Computed properties of YAl2BSb4 (P3m1)

YAl2BSb4 was derived from GaAl2BN4 (P3m1; itself made from AlN by substitution) by replacing Ga by Sc, then replacing N by Sb, then replacing Sc by Y.

PBE: plane-wave DFT (VASP), gave the structure
PET-OMAD-S: machine-learned potential, relaxed for itself

Computing times, on virtual CPUs of a shared server
Method | k-points | One run
PBE (VASP) | 10×10×3 | 2.8 min on 1 CPU
PET-OMAD-S | n/a | under 1 s on 1 CPU
One run is the wall time to compute the 8-atom cell from scratch, at fixed geometry with those k-points, plus any analysis of its bands, orbitals and charges, which differs between methods.

A machine-learned potential finds that this structure, once disturbed, distorts and gains at least 101 meV per atom. The density of states is a broadened average over interpolated bands, and can be 20% or more from the value at the Fermi level itself. The orbitals' densities at the program's own Fermi level add up to more than the PBE density of states. Two such values in three are over 10% too low, and some by half.

The crystal is trigonal (P3m1). Its primitive cell in JSON:
{"lattice_angstrom": [[4.2577, 0.0, 0.0], [-2.1289, 3.6873, 0.0], [0.0, 0.0, 15.0906]], "species": ["B", "Sb", "Sb", "Sb", "Sb", "Al", "Al", "Y"], "fractional": [[0.6667, 0.3333, 0.9898], [0.0, 0.0, 0.4522], [0.6667, 0.3333, 0.1429], [0.0, 0.0, 0.9446], [0.6667, 0.3333, 0.6989], [0.6667, 0.3333, 0.52], [0.0, 0.0, 0.7637], [0.0, 0.0, 0.2479]]}

Property | Method and value
Formation energy (eV/atom) | PBE gives 0.082, PET-OMAD-S gives 0.085
Volume per atom (Å³) | PBE gives 29.61, PET-OMAD-S gives 27.78
Density of states at E_F (states/eV per atom) | PBE gives 0.06

It has no band gap in PBE, and the states at the Fermi level are mainly Sb p and Y d.

At 0 K, PET-OMAD-S finds a vibration that is very soft or unstable. In PBE it is unstable against its elements.